Relaxed structures: HfZr2Ni3Al3

Films of HfZr2Ni3Al3 with (010) faces were cut to different thicknesses. Each has the bulk's composition, and bare surfaces. Indices refer to the conventional cell of the ordered crystal (Amm2). On the hexagonal axes of the simpler crystal in which Zr and Hf aren't told apart, (010) is of the type {10-10}. The in-plane lattice was held at the bulk's, and all atoms relaxed.

HfZr2Ni3Al3 (Amm2), relaxed in PBE (Quantum ESPRESSO):
{"group": "Amm2", "cell": {"a": 3.511, "b": 11.877, "c": 6.891}, "sites": [["Al", "2a", 0, 0, 0.7506], ["Al", "4d", 0, 0.1249, 0.1248], ["Hf", "2b", 0.5, 0, 0.4085], ["Ni", "2b", 0.5, 0, 0.0025], ["Ni", "4d", 0, 0.1651, 0.4992], ["Zr", "4e", 0.5, 0.2047, 0.7953]]}

The (010) surface of HfZr2Ni3Al3 (Amm2), 5.9 Å film, relaxed in PBE (Quantum ESPRESSO):
9
Lattice="6.8925 0 0 0 3.5084 0 0 0 17.8674" pbc="T T F"
Zr 4.905 1.754 6.675
Ni 6.871 0 7.129
Al 2.546 0 7.349
Al 5.142 0 8.934
Hf 0.677 1.754 8.934
Ni 3.445 1.754 8.934
Al 2.546 0 10.518
Ni 6.871 0 10.738
Zr 4.905 1.754 11.192

The (010) surface of HfZr2Ni3Al3 (Amm2), 11.9 Å film, relaxed in PBE (Quantum ESPRESSO):
18
Lattice="6.8925 0 0 0 3.5084 0 0 0 23.8102" pbc="T T F"
Zr 4.911 1.754 6.661
Ni 6.847 0 7.115
Al 2.533 0 7.322
Hf 0.66 1.754 8.906
Ni 3.437 1.754 8.911
Al 5.16 0 8.988
Al 2.597 0 10.413
Ni 0.014 0 10.893
Zr 4.857 1.754 11.386
Zr 1.411 1.754 12.424
Ni 3.46 0 12.917
Al 6.043 0 13.397
Al 1.714 0 14.822
Hf 4.106 1.754 14.904
Ni 6.883 1.754 14.899
Al 5.98 0 16.489
Ni 3.401 0 16.695
Zr 1.465 1.754 17.15

The (010) surface of HfZr2Ni3Al3 (Amm2), 17.8 Å film, relaxed in PBE (Quantum ESPRESSO):
27
Lattice="6.8925 0 0 0 3.5084 0 0 0 29.753" pbc="T T F"
Zr 4.908 1.754 6.648
Ni 6.844 0 7.112
Al 2.53 0 7.315
Hf 0.655 1.754 8.903
Ni 3.434 1.754 8.907
Al 5.156 0 8.982
Al 2.588 0 10.411
Ni 0.008 0 10.897
Zr 4.849 1.754 11.376
Zr 1.421 1.754 12.436
Ni 3.462 0 12.918
Al 6.046 0 13.389
Al 1.726 0 14.876
Hf 4.087 1.754 14.876
Ni 6.878 1.754 14.876
Al 6.046 0 16.364
Ni 3.462 0 16.835
Zr 1.421 1.754 17.317
Zr 4.849 1.754 18.377
Ni 0.008 0 18.856
Al 2.588 0 19.342
Al 5.156 0 20.771
Hf 0.655 1.754 20.85
Ni 3.434 1.754 20.846
Al 2.53 0 22.438
Ni 6.844 0 22.641
Zr 4.908 1.754 23.105
